Relaxed structures: In3Ga2As5

Biaxial strain was applied to In3Ga2As5 in the (100) plane. Positive strain is tensile. Indices refer to the conventional cell of the ordered crystal (C2). On the cubic axes of the simpler crystal in which Ga and In aren't told apart, (100) is of the type {310}. The atoms and the rest of the lattice relaxed, so that the only stress is the imposed one.

In3Ga2As5 (C2), relaxed in PBEsol (GPAW):
{"group": "C2", "cell": {"a": 13.202, "b": 5.925, "c": 9.34, "beta": 134.78}, "sites": [["As", "2a", 0, 0.4781, 0], ["As", "4c", 0.1132, 0.9501, 0.8158], ["As", "4c", 0.2049, 0.4351, 0.6127], ["Ga", "4c", 0.1992, 0.7011, 0.0957], ["In", "2b", 0, 0.6993, 0.5], ["In", "4c", 0.0961, 0.2, 0.2928]]}

In3Ga2As5 (C2), -1.2% biaxial strain in the (100) plane, relaxed in r2SCAN (VASP):
{"group": "C2", "cell": {"a": 13.166, "b": 5.863, "c": 9.238, "beta": 133.89}, "sites": [["As", "2a", 0, 0.482, 0], ["As", "4c", 0.1149, 0.9508, 0.8176], ["As", "4c", 0.2055, 0.4339, 0.6141], ["Ga", "4c", 0.199, 0.7009, 0.0954], ["In", "2b", 0, 0.6984, 0.5], ["In", "4c", 0.0955, 0.1991, 0.292]]}

In3Ga2As5 (C2), -1.2% biaxial strain in the (100) plane, relaxed in PBEsol (GPAW):
{"group": "C2", "cell": {"a": 13.16, "b": 5.854, "c": 9.228, "beta": 133.93}, "sites": [["As", "2a", 0, 0.4793, 0], ["As", "4c", 0.1133, 0.9509, 0.8157], ["As", "4c", 0.2049, 0.4357, 0.6125], ["Ga", "4c", 0.1991, 0.7005, 0.0958], ["In", "2b", 0, 0.6985, 0.5], ["In", "4c", 0.0959, 0.199, 0.2926]]}

In3Ga2As5 (C2), +1.2% biaxial strain in the (100) plane, relaxed in r2SCAN (VASP):
{"group": "C2", "cell": {"a": 13.249, "b": 6.006, "c": 9.287, "beta": 134.42}, "sites": [["As", "2a", 0, 0.4799, 0], ["As", "4c", 0.0912, 0.9332, 0.7968], ["As", "4c", 0.203, 0.4495, 0.5883], ["Ga", "4c", 0.1037, 0.7017, 0.3029], ["In", "2b", 0, 0.1998, 0.5], ["In", "4c", 0.1966, 0.2007, 0.1007]]}

In3Ga2As5 (C2), +1.2% biaxial strain in the (100) plane, relaxed in PBEsol (GPAW):
{"group": "C2", "cell": {"a": 13.213, "b": 5.996, "c": 9.261, "beta": 134.33}, "sites": [["As", "2a", 0, 0.4771, 0], ["As", "4c", 0.0921, 0.9345, 0.7971], ["As", "4c", 0.2026, 0.4495, 0.5895], ["Ga", "4c", 0.1036, 0.7016, 0.3028], ["In", "2b", 0, 0.1999, 0.5], ["In", "4c", 0.1966, 0.2008, 0.1004]]}

In3Ga2As5 (C2), +2.4% biaxial strain in the (100) plane, relaxed in r2SCAN (VASP):
{"group": "C2", "cell": {"a": 13.213, "b": 6.077, "c": 9.188, "beta": 133.56}, "sites": [["As", "2a", 0, 0.479, 0], ["As", "4c", 0.0912, 0.9329, 0.7968], ["As", "4c", 0.2031, 0.449, 0.5885], ["Ga", "4c", 0.1037, 0.7021, 0.303], ["In", "2b", 0, 0.2002, 0.5], ["In", "4c", 0.1966, 0.2013, 0.1006]]}

In3Ga2As5 (C2), +2.4% biaxial strain in the (100) plane, relaxed in PBEsol (GPAW):
{"group": "C2", "cell": {"a": 13.167, "b": 6.067, "c": 9.154, "beta": 133.42}, "sites": [["As", "2a", 0, 0.4763, 0], ["As", "4c", 0.0921, 0.9342, 0.7971], ["As", "4c", 0.2027, 0.449, 0.5896], ["Ga", "4c", 0.1036, 0.702, 0.3029], ["In", "2b", 0, 0.2005, 0.5], ["In", "4c", 0.1967, 0.2014, 0.1003]]}

In3Ga2As5 (C2), +2.4% biaxial strain in the (100) plane, other dimensions held, relaxed in r2SCAN (VASP):
{"group": "C2", "cell": {"a": 13.373, "b": 6.077, "c": 9.388, "beta": 134.28}, "sites": [["As", "2a", 0, 0.5214, 0], ["As", "4c", 0.0913, 0.0668, 0.3857], ["As", "4c", 0.2029, 0.5507, 0.8174], ["Ga", "4c", 0.1036, 0.2979, 0.9045], ["In", "2b", 0, 0.8002, 0.5], ["In", "4c", 0.197, 0.7988, 0.293]]}

In3Ga2As5 (C2), +2.4% biaxial strain in the (100) plane, other dimensions held, relaxed in PBEsol (GPAW):
{"group": "C2", "cell": {"a": 13.36, "b": 6.067, "c": 9.372, "beta": 134.29}, "sites": [["As", "2a", 0, 0.524, 0], ["As", "4c", 0.0922, 0.0654, 0.3872], ["As", "4c", 0.2026, 0.5509, 0.8157], ["Ga", "4c", 0.1034, 0.298, 0.9042], ["In", "2b", 0, 0.8, 0.5], ["In", "4c", 0.1971, 0.7988, 0.2934]]}
